Relaxed structures: Si2GeSn

One point defect at a time was put into Si2GeSn: Sn-on-Si antisite (site 2 of 4); Ge vacancy (next to 4 Si); Sn vacancy (next to 2 Ge and 2 Sn). The perfect cell has 32 atoms. Its lattice was held, and the atoms relaxed.

Si2GeSn (Pmm2), relaxed in PBEsol (our DFT code):
{"group": "Pmm2", "cell": {"a": 4.022, "b": 4.083, "c": 11.615}, "sites": [["Ge", "1a", 0, 0, 0.4034], ["Ge", "1b", 0, 0.5, 0.7457], ["Si", "1a", 0, 0, 0.8608], ["Si", "1c", 0.5, 0, 0.5195], ["Si", "1c", 0.5, 0, 0.9718], ["Si", "1d", 0.5, 0.5, 0.6284], ["Sn", "1b", 0, 0.5, 0.2658], ["Sn", "1d", 0.5, 0.5, 0.1046]]}

A neutral Sn-on-Si antisite (site 2 of 4) in Si2GeSn (Pmm2), 32-atom cell, relaxed in PBEsol (our DFT code):
{"group": "Fmm2", "cell": {"a": 8.166, "b": 16.086, "c": 23.231}, "sites": [["Ge", "8c", 0, 0.1236, 0.6725], ["Ge", "8c", 0, 0.1358, 0.1787], ["Ge", "16e", 0.2482, 0.1259, 0.5008], ["Si", "4a", 0, 0, 0.3887], ["Si", "4a", 0, 0, 0.6145], ["Si", "4a", 0, 0, 0.8882], ["Si", "8b", 0.25, 0.25, 0.0605], ["Si", "8c", 0, 0.1245, 0.9442], ["Si", "8c", 0, 0.1259, 0.4435], ["Si", "8c", 0, 0.2476, 0.6148], ["Si", "8c", 0, 0.2499, 0.8895], ["Si", "8d", 0.2372, 0, 0.5571], ["Sn", "4a", 0, 0, 0.1175], ["Sn", "8b", 0.25, 0.25, 0.3244], ["Sn", "8d", 0.2491, 0, 0.322], ["Sn", "16e", 0.2451, 0.1271, 0.7434]]}

A neutral Sn-on-Si antisite (site 2 of 4) in Si2GeSn (Pmm2), 32-atom cell, relaxed in r2SCAN (our DFT code):
{"group": "Fmm2", "cell": {"a": 8.155, "b": 16.205, "c": 23.272}, "sites": [["Ge", "8c", 0, 0.1234, 0.9228], ["Ge", "8c", 0, 0.1354, 0.4286], ["Ge", "16e", 0.2481, 0.1258, 0.7509], ["Si", "4a", 0, 0, 0.1381], ["Si", "4a", 0, 0, 0.6385], ["Si", "4a", 0, 0, 0.865], ["Si", "8b", 0.25, 0.25, 0.3104], ["Si", "8c", 0, 0.1246, 0.1938], ["Si", "8c", 0, 0.126, 0.6931], ["Si", "8c", 0, 0.2474, 0.8657], ["Si", "8c", 0, 0.25, 0.1391], ["Si", "8d", 0.2371, 0, 0.807], ["Sn", "4a", 0, 0, 0.3678], ["Sn", "8b", 0.25, 0.25, 0.0737], ["Sn", "8d", 0.2491, 0, 0.5716], ["Sn", "16e", 0.2456, 0.1268, 0.9938]]}

A neutral Sn-on-Si antisite (site 2 of 4) in Si2GeSn (Pmm2), 32-atom cell, relaxed in LDA (CP2K):
{"group": "Fmm2", "cell": {"a": 8.061, "b": 15.986, "c": 22.86}, "sites": [["Ge", "8c", 0, 0.1237, 0.9239], ["Ge", "8c", 0, 0.1346, 0.4293], ["Ge", "16e", 0.2481, 0.1258, 0.7508], ["Si", "4a", 0, 0, 0.1372], ["Si", "4a", 0, 0, 0.6377], ["Si", "4a", 0, 0, 0.8657], ["Si", "8b", 0.25, 0.25, 0.3106], ["Si", "8c", 0, 0.1247, 0.1935], ["Si", "8c", 0, 0.1259, 0.6928], ["Si", "8c", 0, 0.2477, 0.8661], ["Si", "8c", 0, 0.2499, 0.1382], ["Si", "8d", 0.2378, 0, 0.8073], ["Sn", "4a", 0, 0, 0.368], ["Sn", "8b", 0.25, 0.25, 0.0729], ["Sn", "8d", 0.2492, 0, 0.5709], ["Sn", "16e", 0.2461, 0.1267, 0.9942]]}

A neutral Ge vacancy (next to 4 Si) in Si2GeSn (Pmm2), 32-atom cell, relaxed in PBEsol (our DFT code):
31
Lattice="8.1661 0 0 -4.0831 -8.0432 0 -4.0831 0 -11.6153" pbc="T T T"
Sn -4.234 -6.073 -10.556
Sn -0.151 -1.96 -10.556
Sn 0.014 -6.009 -10.435
Sn -4.07 -2.024 -10.435
Sn -4.06 -8.038 -8.514
Sn 0.055 -8.038 -8.459
Sn -4.041 -4.056 -8.455
Sn 0.042 -3.976 -8.455
Ge -2.012 -8.038 -6.881
Ge -6.06 -8.038 -6.838
Ge 2.098 -4.067 -6.797
Ge -1.985 -3.966 -6.797
Si -2.006 -6.03 -5.494
Si 2.077 -2.003 -5.494
Si 2.197 -6.1 -5.382
Si -1.886 -1.932 -5.382
Si 0.055 -6.06 -4.27
Si 4.138 -1.972 -4.27
Si -3.91 -6.214 -3.987
Si 0.173 -1.819 -3.987
Ge -0.218 -8.038 -2.872
Ge 0.016 -4.018 -2.942
Ge 4.099 -4.015 -2.942
Si -2.77 -8.038 -2.35
Si 1.957 -8.038 -1.705
Si -2.042 -4.02 -1.592
Si 2.041 -4.012 -1.592
Si -2.186 -6.202 -0.593
Si 1.898 -1.831 -0.593
Si 2.017 -6.057 -0.344
Si 6.1 -1.976 -0.344

A neutral Ge vacancy (next to 4 Si) in Si2GeSn (Pmm2), 32-atom cell, relaxed in LDA (CP2K):
31
Lattice="8.0613 0 0 -4.0307 -7.993 0 -4.0307 0 -11.4302" pbc="T T T"
Sn -4.137 -6.032 -10.336
Sn -0.106 -1.95 -10.336
Sn -0.005 -5.986 -10.236
Sn -4.035 -1.996 -10.236
Sn -4.018 -7.988 -8.392
Sn -4.013 -4.017 -8.351
Sn 0.017 -3.965 -8.351
Sn 0.033 -7.988 -8.337
Ge -5.999 -7.988 -6.764
Ge -2.004 -7.988 -6.793
Ge -1.985 -3.959 -6.734
Ge 2.046 -4.024 -6.734
Si -2.014 -5.997 -5.424
Si 2.017 -1.985 -5.424
Si 2.147 -6.045 -5.347
Si -1.884 -1.937 -5.347
Si 0.038 -6.015 -4.231
Si 4.069 -1.968 -4.231
Si -3.905 -6.162 -3.935
Si 0.125 -1.82 -3.935
Ge -0.139 -7.988 -2.869
Ge 0.006 -3.996 -2.908
Ge 4.037 -3.986 -2.908
Si -2.525 -7.988 -2.127
Si 1.966 -7.988 -1.686
Si -2.023 -3.993 -1.57
Si 2.008 -3.989 -1.57
Si -2.133 -6.115 -0.497
Si 1.898 -1.868 -0.497
Si 1.999 -6.021 -0.335
Si 6.03 -1.961 -0.335

A neutral Sn vacancy (next to 2 Ge and 2 Sn) in Si2GeSn (Pmm2), 32-atom cell, relaxed in PBEsol (our DFT code):
{"group": "Fmm2", "cell": {"a": 8.166, "b": 16.086, "c": 23.231}, "sites": [["Ge", "4a", 0, 0, 0.1301], ["Ge", "4a", 0, 0, 0.6259], ["Ge", "8b", 0.25, 0.25, 0.2983], ["Ge", "8c", 0, 0.2497, 0.6263], ["Ge", "8d", 0.2081, 0, 0.3046], ["Si", "8b", 0.25, 0.25, 0.0671], ["Si", "8c", 0, 0.1235, 0.6858], ["Si", "8c", 0, 0.1272, 0.1868], ["Si", "8d", 0.2444, 0, 0.0697], ["Si", "16e", 0.2473, 0.1234, 0.5124], ["Si", "16e", 0.2497, 0.1221, 0.7424], ["Sn", "4a", 0, 0, 0.8632], ["Sn", "8c", 0, 0.0918, 0.4438], ["Sn", "8c", 0, 0.1297, 0.9454], ["Sn", "8c", 0, 0.2329, 0.3694]]}

A neutral Sn vacancy (next to 2 Ge and 2 Sn) in Si2GeSn (Pmm2), 32-atom cell, relaxed in r2SCAN (our DFT code):
{"group": "Fmm2", "cell": {"a": 8.155, "b": 16.205, "c": 23.272}, "sites": [["Ge", "4a", 0, 0, 0.1304], ["Ge", "4a", 0, 0, 0.6262], ["Ge", "8b", 0.25, 0.25, 0.2989], ["Ge", "8c", 0, 0.2499, 0.1262], ["Ge", "8d", 0.2178, 0, 0.3023], ["Si", "8b", 0.25, 0.25, 0.067], ["Si", "8c", 0, 0.1241, 0.6851], ["Si", "8c", 0, 0.1271, 0.1865], ["Si", "8d", 0.244, 0, 0.0699], ["Si", "16e", 0.2486, 0.1233, 0.5128], ["Si", "16e", 0.2489, 0.1234, 0.7421], ["Sn", "4a", 0, 0, 0.8651], ["Sn", "8c", 0, 0.0919, 0.445], ["Sn", "8c", 0, 0.1311, 0.9453], ["Sn", "8c", 0, 0.2318, 0.3697]]}

A neutral Sn vacancy (next to 2 Ge and 2 Sn) in Si2GeSn (Pmm2), 32-atom cell, relaxed in LDA (CP2K):
{"group": "Fmm2", "cell": {"a": 8.061, "b": 15.986, "c": 22.86}, "sites": [["Ge", "4a", 0, 0, 0.1303], ["Ge", "4a", 0, 0, 0.6259], ["Ge", "8b", 0.25, 0.25, 0.2996], ["Ge", "8c", 0, 0.25, 0.6261], ["Ge", "8d", 0.2135, 0, 0.3047], ["Si", "8b", 0.25, 0.25, 0.0665], ["Si", "8c", 0, 0.1237, 0.6856], ["Si", "8c", 0, 0.1272, 0.1869], ["Si", "8d", 0.244, 0, 0.0694], ["Si", "16e", 0.2475, 0.1232, 0.5115], ["Si", "16e", 0.2493, 0.1228, 0.743], ["Sn", "4a", 0, 0, 0.8651], ["Sn", "8c", 0, 0.0917, 0.4431], ["Sn", "8c", 0, 0.1306, 0.9448], ["Sn", "8c", 0, 0.2328, 0.3699]]}
